Relaxed structures: SrNi3Al2

In SrNi3Al2, one Al atom in 12 was replaced by Zn, Ge or In. All runs used one cell of 36 atoms, in which the atoms and the lattice relaxed.

SrNi3Al2 (P6/mmm), relaxed in r2SCAN:
{"group": "P6/mmm", "cell": {"a": 5.399, "c": 3.745}, "sites": [["Al", "2c", "1/3", "2/3", 0], ["Ni", "3g", 0, 0.5, 0.5], ["Sr", "1a", 0, 0, 0]]}

SrNi3Al2 (P6/mmm), relaxed in PBEsol:
{"group": "P6/mmm", "cell": {"a": 5.345, "c": 3.755}, "sites": [["Al", "2c", "1/3", "2/3", 0], ["Ni", "3g", 0, 0.5, 0.5], ["Sr", "1a", 0, 0, 0]]}

SrNi3Al2 (P6/mmm), relaxed in r2SCAN+SOC:
{"group": "P6/mmm", "cell": {"a": 5.399, "c": 3.745}, "sites": [["Al", "2c", "1/3", "2/3", 0], ["Ni", "3g", 0, 0.5, 0.5], ["Sr", "1a", 0, 0, 0]]}

SrNi3Al2 (P6/mmm), relaxed in HSE06:
{"group": "P6/mmm", "cell": {"a": 5.434, "c": 3.713}, "sites": [["Al", "2c", "1/3", "2/3", 0], ["Ni", "3g", 0, 0.5, 0.5], ["Sr", "1a", 0, 0, 0]]}

Zn substituting for Al in SrNi3Al2 (P6/mmm), 1 in 12, relaxed in r2SCAN:
{"group": "R32", "cell": {"a": 9.337, "c": 22.493}, "sites": [["Al", "3a", 0, 0, 0], ["Al", "6c", 0, 0, 0.1666], ["Al", "6c", 0, 0, 0.3341], ["Al", "9d", 0, 0.3336, 0], ["Al", "9e", 0, 0.3393, 0.5], ["Ni", "18f", 0, 0.1688, 0.5834], ["Ni", "18f", 0.0014, 0.167, 0.9169], ["Ni", "18f", 0.0014, 0.1665, 0.7498], ["Sr", "9d", 0, 0.6666, 0], ["Sr", "9e", 0, 0.6736, 0.5], ["Zn", "3b", 0, 0, 0.5]]}

Zn substituting for Al in SrNi3Al2 (P6/mmm), 1 in 12, relaxed in PBEsol:
{"group": "R32", "cell": {"a": 9.237, "c": 22.579}, "sites": [["Al", "3a", 0, 0, 0], ["Al", "6c", 0, 0, 0.1666], ["Al", "6c", 0, 0, 0.3339], ["Al", "9d", 0, 0.3337, 0], ["Al", "9e", 0, 0.3384, 0.5], ["Ni", "18f", 0, 0.1683, 0.4166], ["Ni", "18f", 0.0012, 0.167, 0.9168], ["Ni", "18f", 0.0012, 0.1666, 0.7498], ["Sr", "9d", 0, 0.6666, 0], ["Sr", "9e", 0, 0.6731, 0.5], ["Zn", "3b", 0, 0, 0.5]]}

Zn substituting for Al in SrNi3Al2 (P6/mmm), 1 in 12, relaxed in r2SCAN+SOC:
{"group": "R32", "cell": {"a": 9.337, "c": 22.496}, "sites": [["Al", "3a", 0, 0, 0], ["Al", "6c", 0, 0, 0.1666], ["Al", "6c", 0, 0, 0.3341], ["Al", "9d", 0, 0.3336, 0], ["Al", "9e", 0, 0.3393, 0.5], ["Ni", "18f", 0, 0.1688, 0.5834], ["Ni", "18f", 0.0013, 0.167, 0.9169], ["Ni", "18f", 0.0014, 0.1665, 0.7498], ["Sr", "9d", 0, 0.6666, 0], ["Sr", "9e", 0, 0.6735, 0.5], ["Zn", "3b", 0, 0, 0.5]]}

Zn substituting for Al in SrNi3Al2 (P6/mmm), 1 in 12, relaxed in HSE06:
{"group": "R32", "cell": {"a": 9.412, "c": 22.271}, "sites": [["Al", "3a", 0, 0, 0], ["Al", "6c", 0, 0, 0.1669], ["Al", "6c", 0, 0, 0.334], ["Al", "9d", 0, 0.3323, 0], ["Al", "9e", 0, 0.3382, 0.5], ["Ni", "18f", 0.0003, 0.1699, 0.584], ["Ni", "18f", 0.0012, 0.1665, 0.9167], ["Ni", "18f", 0.0016, 0.1669, 0.7497], ["Sr", "9d", 0, 0.666, 0], ["Sr", "9e", 0, 0.6729, 0.5], ["Zn", "3b", 0, 0, 0.5]]}

Ge substituting for Al in SrNi3Al2 (P6/mmm), 1 in 12, relaxed in r2SCAN:
{"group": "R32", "cell": {"a": 9.345, "c": 22.469}, "sites": [["Al", "3a", 0, 0, 0], ["Al", "6c", 0, 0, 0.1658], ["Al", "6c", 0, 0, 0.3342], ["Al", "9d", 0, 0.3359, 0], ["Al", "9e", 0, 0.3406, 0.5], ["Ge", "3b", 0, 0, 0.5], ["Ni", "18f", 0.0001, 0.1653, 0.75], ["Ni", "18f", 0.0009, 0.1675, 0.4181], ["Ni", "18f", 0.0009, 0.1679, 0.9172], ["Sr", "9d", 0, 0.668, 0], ["Sr", "9e", 0, 0.6706, 0.5]]}

Ge substituting for Al in SrNi3Al2 (P6/mmm), 1 in 12, relaxed in PBEsol:
{"group": "R32", "cell": {"a": 9.258, "c": 22.506}, "sites": [["Al", "3a", 0, 0, 0], ["Al", "6c", 0, 0, 0.166], ["Al", "6c", 0, 0, 0.3341], ["Al", "9d", 0, 0.3355, 0], ["Al", "9e", 0, 0.3396, 0.5], ["Ge", "3b", 0, 0, 0.5], ["Ni", "18f", 0.0001, 0.1655, 0.25], ["Ni", "18f", 0.0007, 0.1676, 0.9171], ["Ni", "18f", 0.0009, 0.1674, 0.418], ["Sr", "9d", 0, 0.6678, 0], ["Sr", "9e", 0, 0.6702, 0.5]]}

Ge substituting for Al in SrNi3Al2 (P6/mmm), 1 in 12, relaxed in r2SCAN+SOC:
{"group": "R32", "cell": {"a": 9.345, "c": 22.471}, "sites": [["Al", "3a", 0, 0, 0], ["Al", "6c", 0, 0, 0.1658], ["Al", "6c", 0, 0, 0.3342], ["Al", "9d", 0, 0.3359, 0], ["Al", "9e", 0, 0.3407, 0.5], ["Ge", "3b", 0, 0, 0.5], ["Ni", "18f", 0.0001, 0.1653, 0.75], ["Ni", "18f", 0.0009, 0.1675, 0.4181], ["Ni", "18f", 0.001, 0.1679, 0.9172], ["Sr", "9d", 0, 0.668, 0], ["Sr", "9e", 0, 0.6706, 0.5]]}

Ge substituting for Al in SrNi3Al2 (P6/mmm), 1 in 12, relaxed in HSE06:
{"group": "R32", "cell": {"a": 9.401, "c": 22.299}, "sites": [["Al", "3a", 0, 0, 0], ["Al", "6c", 0, 0, 0.1659], ["Al", "6c", 0, 0, 0.3338], ["Al", "9d", 0, 0.3357, 0], ["Al", "9e", 0, 0.3391, 0.5], ["Ge", "3b", 0, 0, 0.5], ["Ni", "18f", 0.0002, 0.1657, 0.2499], ["Ni", "18f", 0.0008, 0.1678, 0.9171], ["Ni", "18f", 0.001, 0.1671, 0.418], ["Sr", "9d", 0, 0.6682, 0], ["Sr", "9e", 0, 0.67, 0.5]]}

In substituting for Al in SrNi3Al2 (P6/mmm), 1 in 12, relaxed in r2SCAN:
{"group": "R32", "cell": {"a": 9.392, "c": 22.615}, "sites": [["Al", "3a", 0, 0, 0], ["Al", "6c", 0, 0, 0.1678], ["Al", "6c", 0, 0, 0.3334], ["Al", "9d", 0, 0.3269, 0], ["Al", "9e", 0, 0.3345, 0.5], ["In", "3b", 0, 0, 0.5], ["Ni", "18f", 0.0004, 0.1649, 0.9159], ["Ni", "18f", 0.0014, 0.1749, 0.5865], ["Ni", "18f", 0.0017, 0.1679, 0.7496], ["Sr", "9d", 0, 0.6639, 0], ["Sr", "9e", 0, 0.6643, 0.5]]}

In substituting for Al in SrNi3Al2 (P6/mmm), 1 in 12, relaxed in PBEsol:
{"group": "R32", "cell": {"a": 9.299, "c": 22.664}, "sites": [["Al", "3a", 0, 0, 0], ["Al", "6c", 0, 0, 0.1676], ["Al", "6c", 0, 0, 0.3333], ["Al", "9d", 0, 0.3276, 0], ["Al", "9e", 0, 0.3342, 0.5], ["In", "3b", 0, 0, 0.5], ["Ni", "18f", 0.0005, 0.1652, 0.916], ["Ni", "18f", 0.0012, 0.1741, 0.5864], ["Ni", "18f", 0.0015, 0.1677, 0.7497], ["Sr", "9d", 0, 0.6641, 0], ["Sr", "9e", 0, 0.6642, 0.5]]}

In substituting for Al in SrNi3Al2 (P6/mmm), 1 in 12, relaxed in r2SCAN+SOC:
{"group": "R32", "cell": {"a": 9.392, "c": 22.617}, "sites": [["Al", "3a", 0, 0, 0], ["Al", "6c", 0, 0, 0.1678], ["Al", "6c", 0, 0, 0.3334], ["Al", "9d", 0, 0.3269, 0], ["Al", "9e", 0, 0.3345, 0.5], ["In", "3b", 0, 0, 0.5], ["Ni", "18f", 0.0004, 0.165, 0.9159], ["Ni", "18f", 0.0014, 0.1748, 0.5865], ["Ni", "18f", 0.0016, 0.1679, 0.7496], ["Sr", "9d", 0, 0.6639, 0], ["Sr", "9e", 0, 0.6643, 0.5]]}

In substituting for Al in SrNi3Al2 (P6/mmm), 1 in 12, relaxed in HSE06:
{"group": "R32", "cell": {"a": 9.453, "c": 22.429}, "sites": [["Al", "3a", 0, 0, 0], ["Al", "6c", 0, 0, 0.1681], ["Al", "6c", 0, 0, 0.3327], ["Al", "9d", 0, 0.3262, 0], ["Al", "9e", 0, 0.3326, 0.5], ["In", "3b", 0, 0, 0.5], ["Ni", "18f", 0.0003, 0.1648, 0.9157], ["Ni", "18f", 0.0016, 0.1742, 0.5871], ["Ni", "18f", 0.0017, 0.1684, 0.7497], ["Sr", "9d", 0, 0.6634, 0], ["Sr", "9e", 0, 0.6631, 0.5]]}
